NbCr3C4 (Fmm2)

This crystal was built from WC (P-6m2) by replacing 25% of the W by Nb in an ordered pattern, then replacing W by Cr.

Method
The geometry is from r2SCAN (our DFT code, 500 eV cutoff) under symmetry constraints. Values from the hybrid HSE06 (our DFT code), PBEsol (our DFT code) and the machine-learned potential PET-OMat-S follow a separate relaxation.

Computing times, on virtual CPUs of a shared AMD EPYC server
Method | k-points | One run
r2SCAN (our DFT code) | 10×10×10 | 96 s on 1 CPU
r2SCAN (GPAW) | 10×10×10 | not given
PBEsol (our DFT code) | 10×10×10 | 51 s on 1 CPU
rMS-RPBEl (VASP) | 10×10×10 | not given
r2SCAN+rVV10 (our DFT code) | 10×10×10 | 2.3 min on 1 CPU
HSE06 (our DFT code) | 8×8×8 | 68 s on 4 CPUs
PET-OMat-S | n/a | under 1 s on 1 CPU
PBEsol+DMFT (w2dynamics) | 10×10×10 | not given
One run is the wall time to compute the 8-atom cell from scratch, at fixed geometry with those k-points, plus any analysis of its bands, orbitals and charges, which differs between methods. DMFT's k-points and times are for primitive cells, which can have fewer atoms, and one run covers its bands and all the iterations of its loop.

The properties listed below are for a state with no moment on Cr. The formation energy's elemental references include diamond-cubic C. HSE06 tends to make a metal's bands too wide and its moments too large, so a GGA is often nearer to measurement. The density of states is a broadened average over interpolated bands, and can be 20% or more from the value at the Fermi level itself.

Properties
Formation energy (eV/atom): r2SCAN gives 0.039, HSE06 gives 0.375, PBEsol gives −0.074, PET-OMat-S gives −0.034
Volume per atom (Å³): r2SCAN gives 9.09, HSE06 gives 8.85, PBEsol gives 8.92, PET-OMat-S gives 9.13
Bulk modulus (GPa): PET-OMat-S gives 328
Density of states at E_F (states/eV per atom): r2SCAN gives 0.41, HSE06 gives 0.22, PBEsol gives 0.43

It has no band gap in r2SCAN, and the states at the Fermi level are mainly Cr d. It has none in HSE06 either. Dynamical mean-field theory (PBEsol+DMFT in w2dynamics; U = 4.5 eV and J = 0.7 eV on Cr d; U = 3 eV and J = 0.48 eV on Nb d) describes the paramagnet at 600 K. Such results depend on U and J. The paramagnet is a Fermi liquid. It has a mass enhancement of 1.2 and no large unscreened d moment.

Stability
At 0 K, PET-OMat-S finds no imaginary vibration in a supercell of 64 atoms. In r2SCAN it is unstable against its elements.

Structure
The crystal is orthorhombic (Fmm2). Its primitive cell in extended XYZ format, in Å:
8
Lattice="-2.8046 0 -2.69 2.8046 0 -2.69 0 -4.8184 2.69" pbc="T T T"
C 0 -3.152 -1.23
C -1.402 -0.88 -1.345
C 1.402 -0.88 -1.345
C 0 -3.152 1.23
Nb 0 -4.796 -2.69
Cr 1.383 -2.4 0
Cr -1.383 -2.4 0
Cr 0 -0.008 -2.69